Relaxed structures: TiAu4

In TiAu4, every Ti atom was replaced by V, Cr or Mn. Each began in the structure of TiAu4, and the atoms and the lattice relaxed within its symmetry.

TiAu4 (I4/m), relaxed in PBE (VASP):
{"group": "I4/m", "cell": {"a": 6.578, "c": 4.004}, "sites": [["Au", "8h", 0.1053, 0.2932, 0.5], ["Ti", "2a", 0, 0, 0]]}

TiAu4 (I4/m), relaxed in SCAN (VASP):
{"group": "I4/m", "cell": {"a": 6.497, "c": 3.908}, "sites": [["Au", "8h", 0.106, 0.2929, 0.5], ["Ti", "2a", 0, 0, 0]]}

VAu4 (I4/m), spin-polarized, not the ground state, relaxed in PBE (VASP):
{"group": "I4/m", "cell": {"a": 6.517, "c": 4.044}, "sites": [["Au", "8h", 0.1037, 0.2944, 0.5], ["V", "2a", 0, 0, 0]]}

CrAu4 (I4/m), spin-polarized, relaxed in PBE (VASP):
{"group": "I4/m", "cell": {"a": 6.523, "c": 4.085}, "sites": [["Au", "8h", 0.1021, 0.2965, 0.5], ["Cr", "2a", 0, 0, 0]]}

MnAu4 (I4/m), spin-polarized, relaxed in PBE (VASP):
{"group": "I4/m", "cell": {"a": 6.56, "c": 4.016}, "sites": [["Au", "8h", 0.1015, 0.2949, 0.5], ["Mn", "2a", 0, 0, 0]]}

MnAu4 (I4/m), spin-polarized, relaxed in SCAN (VASP):
{"group": "I4/m", "cell": {"a": 6.459, "c": 3.966}, "sites": [["Au", "8h", 0.102, 0.2955, 0.5], ["Mn", "2a", 0, 0, 0]]}

MnAu4 (I4/m), spin-polarized, relaxed in LDA (SIESTA) (doubtful: it relaxed to a cell whose proportions differ from the given one's by over 8%):
{"group": "I4/m", "cell": {"a": 6.577, "c": 3.72}, "sites": [["Au", "8h", 0.0975, 0.2925, 0.5], ["Mn", "2a", 0, 0, 0]]}

CrAu4 (I4/m), held on the lattice of TiAu4, spin-polarized, relaxed in PBE (VASP):
{"group": "I4/m", "cell": {"a": 6.578, "c": 4.004}, "sites": [["Au", "8h", 0.1014, 0.2958, 0.5], ["Cr", "2a", 0, 0, 0]]}
